Relaxed structures: Ti3VC2N2

Films of Ti3VC2N2 with (010) faces were cut to different thicknesses. Each has the bulk's composition, and bare surfaces. Indices refer to the conventional cell of the ordered crystal (C2/m). The in-plane lattice was held at the bulk's, and all atoms relaxed.

Ti3VC2N2 (C2/m), relaxed in PBEsol:
{"group": "C2/m", "cell": {"a": 9.877, "b": 2.983, "c": 5.15, "beta": 100.42}, "sites": [["C", "4i", 0.1242, 0.5, 0.3697], ["N", "4i", 0.1227, 0, 0.8778], ["Ti", "2c", 0, 0, 0.5], ["Ti", "4i", 0.2498, 0.5, 0.7516], ["V", "2b", 0, 0.5, 0]]}

Ti3VC2N2 (C2/m), relaxed in r2SCAN+D3(BJ):
{"group": "C2/m", "cell": {"a": 9.908, "b": 2.991, "c": 5.165, "beta": 100.47}, "sites": [["C", "4i", 0.1242, 0.5, 0.3698], ["N", "4i", 0.1232, 0, 0.8777], ["Ti", "2c", 0, 0, 0.5], ["Ti", "4i", 0.2497, 0, 0.249], ["V", "2b", 0, 0.5, 0]]}

The (010) surface of Ti3VC2N2 (C2/m), 4.5 Å film, relaxed in r2SCAN:
24
Lattice="5.186 -0.0032 0 -1.8044 9.7849 0 0 0 15.9834" pbc="T T F"
C 1.594 1.129 6.418
C 1.788 8.653 6.418
Ti 3.548 2.48 6.614
N -0.041 3.689 6.553
Ti 1.691 4.891 6.635
N 3.423 6.093 6.553
Ti -0.166 7.302 6.614
V 0 0 6.755
Ti 2.593 -0.002 7.992
N 4.308 1.252 7.992
Ti 0.89 2.431 7.992
C 2.602 3.662 7.992
V -0.902 4.892 7.992
C 0.78 6.12 7.992
Ti 2.492 7.351 7.992
N -0.927 8.53 7.992
V 0 0 9.228
Ti 1.691 4.891 9.349
Ti 3.548 2.48 9.369
N -0.041 3.689 9.431
N 3.423 6.093 9.431
Ti -0.166 7.302 9.369
C 1.594 1.129 9.565
C 1.788 8.653 9.565

The (010) surface of Ti3VC2N2 (C2/m), 4.5 Å film, relaxed in PBEsol:
24
Lattice="5.1495 0.0001 0 -1.7854 9.7146 0 0 0 15.9834" pbc="T T F"
C 1.598 1.126 6.418
C 1.767 8.589 6.418
Ti 3.526 2.45 6.621
N -0.032 3.663 6.557
Ti 1.682 4.857 6.638
N 3.396 6.052 6.557
Ti -0.161 7.264 6.621
V 0 0 6.746
Ti 2.575 0 7.992
N 4.292 1.229 7.992
Ti 0.883 2.421 7.992
C 2.59 3.637 7.992
V -0.893 4.857 7.992
C 0.774 6.078 7.992
Ti 2.481 7.294 7.992
N -0.927 8.486 7.992
V 0 0 9.237
Ti 1.682 4.857 9.345
Ti 3.526 2.45 9.362
N -0.032 3.663 9.427
N 3.396 6.052 9.427
Ti -0.161 7.264 9.362
C 1.598 1.126 9.566
C 1.767 8.589 9.566

The (010) surface of Ti3VC2N2 (C2/m), 4.5 Å film, relaxed in r2SCAN+D3(BJ):
24
Lattice="5.1653 -0.0027 0 -1.7963 9.744 0 0 0 15.9834" pbc="T T F"
C 1.592 1.128 6.413
C 1.777 8.613 6.413
Ti 3.527 2.464 6.612
N -0.04 3.674 6.55
Ti 1.685 4.871 6.631
N 3.409 6.067 6.55
Ti -0.158 7.277 6.612
V 0 0 6.752
Ti 2.583 -0.001 7.992
N 4.291 1.245 7.992
Ti 0.882 2.424 7.992
C 2.591 3.647 7.992
V -0.898 4.872 7.992
C 0.778 6.095 7.992
Ti 2.487 7.317 7.992
N -0.922 8.497 7.992
V 0 0 9.231
Ti 3.527 2.464 9.372
N -0.04 3.674 9.433
Ti 1.685 4.871 9.352
N 3.409 6.067 9.433
Ti -0.158 7.277 9.372
C 1.592 1.128 9.571
C 1.777 8.613 9.571

The (010) surface of Ti3VC2N2 (C2/m), 6.0 Å film, relaxed in r2SCAN:
32
Lattice="5.186 -0.0032 0 -1.8044 9.7849 0 0 0 17.4747" pbc="T T F"
C 1.573 1.15 6.458
C 1.809 8.632 6.458
Ti 3.52 2.464 6.64
N -0.059 3.704 6.552
Ti 1.691 4.891 6.63
N 3.441 6.078 6.552
Ti -0.138 7.318 6.64
V 0 0 6.835
Ti 2.593 -0.002 7.878
Ti 0.854 2.453 7.902
C 2.579 3.687 7.929
V -0.902 4.892 7.947
C 0.802 6.094 7.929
Ti 2.528 7.328 7.902
N 4.287 1.259 7.971
N -0.906 8.522 7.971
V 0 0 9.527
C 1.705 1.202 9.545
N -0.003 3.63 9.503
N 3.385 6.152 9.503
C 1.677 8.58 9.545
Ti 3.43 2.436 9.573
Ti 1.691 4.891 9.597
Ti -0.048 7.346 9.573
V -0.902 4.892 10.639
Ti 2.593 -0.002 10.844
Ti 0.764 2.425 10.835
Ti 2.617 7.356 10.835
N 4.343 1.185 10.923
N -0.961 8.596 10.923
C 2.711 3.74 11.017
C 0.671 6.042 11.017

The (010) surface of Ti3VC2N2 (C2/m), 6.0 Å film, relaxed in PBEsol:
32
Lattice="5.1495 0.0001 0 -1.7854 9.7146 0 0 0 17.4747" pbc="T T F"
C 1.569 1.146 6.458
C 1.795 8.569 6.458
Ti 3.494 2.437 6.647
N -0.056 3.682 6.554
Ti 1.682 4.857 6.635
N 3.42 6.033 6.554
Ti -0.13 7.278 6.647
V 0 0 6.833
Ti 2.575 0 7.902
Ti 0.845 2.438 7.926
C 2.565 3.662 7.944
C 0.799 6.053 7.944
Ti 2.519 7.276 7.926
N 4.264 1.243 7.986
V -0.893 4.857 7.951
N -0.9 8.472 7.986
V 0 0 9.524
C 1.692 1.195 9.531
Ti 3.412 2.419 9.549
N -0.008 3.614 9.489
N 3.372 6.1 9.489
Ti -0.047 7.296 9.549
C 1.672 8.519 9.531
Ti 1.682 4.857 9.573
V -0.893 4.857 10.642
Ti 2.575 0 10.839
Ti 0.762 2.421 10.827
Ti 2.602 7.294 10.827
N 4.312 1.176 10.921
N -0.948 8.539 10.921
C 2.688 3.712 11.017
C 0.677 6.003 11.017

The (010) surface of Ti3VC2N2 (C2/m), 6.0 Å film, relaxed in r2SCAN+D3(BJ):
32
Lattice="5.1653 -0.0027 0 -1.7963 9.744 0 0 0 17.4747" pbc="T T F"
C 1.57 1.148 6.451
N -0.058 3.69 6.549
N 3.427 6.051 6.549
C 1.799 8.593 6.451
Ti 3.503 2.447 6.636
Ti 1.685 4.871 6.627
Ti -0.134 7.294 6.636
V 0 0 6.827
Ti 2.583 -0.001 7.885
Ti 0.85 2.444 7.909
C 2.57 3.672 7.932
C 0.799 6.07 7.932
Ti 2.519 7.298 7.909
N 4.272 1.251 7.974
V -0.898 4.872 7.951
N -0.903 8.49 7.974
V 0 0 9.524
C 1.697 1.198 9.543
N -0.005 3.618 9.5
N 3.374 6.123 9.5
C 1.672 8.544 9.543
Ti 3.417 2.426 9.565
Ti 1.685 4.871 9.589
Ti -0.048 7.315 9.565
V -0.898 4.872 10.647
Ti 2.583 -0.001 10.847
Ti 0.764 2.422 10.839
Ti 2.605 7.319 10.839
N 4.325 1.179 10.926
N -0.956 8.562 10.926
C 2.697 3.721 11.023
C 0.672 6.02 11.023

The (010) surface of Ti3VC2N2 (C2/m), 7.5 Å film, relaxed in r2SCAN:
40
Lattice="5.186 -0.0032 0 -1.8044 9.7849 0 0 0 18.9661" pbc="T T F"
C 1.579 1.145 6.434
C 1.803 8.637 6.434
Ti 3.487 2.423 6.626
N -0.06 3.702 6.556
Ti 1.691 4.891 6.616
N 3.441 6.08 6.556
Ti -0.106 7.359 6.626
V 0 0 6.82
V -0.902 4.892 7.785
Ti 2.593 -0.002 7.944
Ti 0.862 2.435 7.944
C 2.587 3.677 7.924
C 0.795 6.104 7.924
Ti 2.52 7.347 7.944
N 4.306 1.235 7.977
N -0.925 8.547 7.977
V 0 0 9.483
C 1.707 1.204 9.483
Ti 3.454 2.487 9.483
N -0.029 3.662 9.483
Ti 1.691 4.891 9.483
N 3.411 6.12 9.483
Ti -0.072 7.295 9.483
C 1.675 8.577 9.483
Ti 2.593 -0.002 11.022
N 4.306 1.235 10.989
Ti 0.862 2.435 11.022
C 2.587 3.677 11.042
C 0.795 6.104 11.042
Ti 2.52 7.347 11.022
N -0.925 8.547 10.989
V -0.902 4.892 11.182
V 0 0 12.147
Ti 3.487 2.423 12.34
Ti -0.106 7.359 12.34
N -0.06 3.702 12.41
Ti 1.691 4.891 12.35
N 3.441 6.08 12.41
C 1.579 1.145 12.532
C 1.803 8.637 12.532

The (010) surface of Ti3VC2N2 (C2/m), 7.5 Å film, relaxed in PBEsol:
40
Lattice="5.1495 0.0001 0 -1.7854 9.7146 0 0 0 18.9661" pbc="T T F"
C 1.578 1.14 6.447
C 1.786 8.574 6.447
Ti 3.473 2.405 6.646
N -0.054 3.677 6.572
Ti 1.682 4.857 6.632
N 3.418 6.038 6.572
Ti -0.109 7.309 6.646
V 0 0 6.826
V -0.893 4.857 7.822
C 2.574 3.652 7.943
C 0.79 6.063 7.943
Ti 2.575 0 7.954
N 4.283 1.222 7.995
Ti 0.857 2.422 7.96
Ti 2.507 7.293 7.96
N -0.919 8.493 7.995
V 0 0 9.483
C 1.698 1.194 9.483
Ti 3.436 2.462 9.483
N -0.024 3.638 9.483
Ti 1.682 4.857 9.483
N 3.389 6.076 9.483
Ti -0.072 7.253 9.483
C 1.666 8.521 9.483
Ti 2.575 0 11.012
N 4.283 1.222 10.971
Ti 0.857 2.422 11.006
C 2.574 3.652 11.023
C 0.79 6.063 11.023
Ti 2.507 7.293 11.006
N -0.919 8.493 10.971
V -0.893 4.857 11.144
V 0 0 12.14
Ti 3.473 2.405 12.32
Ti 1.682 4.857 12.334
Ti -0.109 7.309 12.32
N -0.054 3.677 12.395
N 3.418 6.038 12.395
C 1.578 1.14 12.519
C 1.786 8.574 12.519

The (010) surface of Ti3VC2N2 (C2/m), 7.5 Å film, relaxed in r2SCAN+D3(BJ):
40
Lattice="5.1653 -0.0027 0 -1.7963 9.744 0 0 0 18.9661" pbc="T T F"
C 1.576 1.141 6.432
C 1.793 8.6 6.432
Ti 3.473 2.41 6.626
N -0.058 3.686 6.555
Ti 1.685 4.871 6.616
N 3.427 6.055 6.555
Ti -0.104 7.331 6.626
V 0 0 6.819
V -0.898 4.872 7.792
Ti 2.583 -0.001 7.949
Ti 0.858 2.426 7.948
C 2.577 3.662 7.927
C 0.792 6.079 7.927
Ti 2.511 7.315 7.948
N 4.289 1.23 7.981
N -0.92 8.512 7.981
V 0 0 9.483
C 1.701 1.2 9.483
Ti 3.44 2.476 9.483
N -0.028 3.647 9.483
Ti 1.685 4.871 9.483
N 3.397 6.094 9.483
Ti -0.071 7.265 9.483
C 1.668 8.542 9.483
Ti 2.583 -0.001 11.017
N 4.289 1.23 10.985
Ti 0.858 2.426 11.018
C 2.577 3.662 11.039
C 0.792 6.079 11.039
Ti 2.511 7.315 11.018
N -0.92 8.512 10.985
V -0.898 4.872 11.174
V 0 0 12.147
Ti 3.473 2.41 12.34
Ti -0.104 7.331 12.34
N -0.058 3.686 12.411
Ti 1.685 4.871 12.35
N 3.427 6.055 12.411
C 1.576 1.141 12.534
C 1.793 8.6 12.534
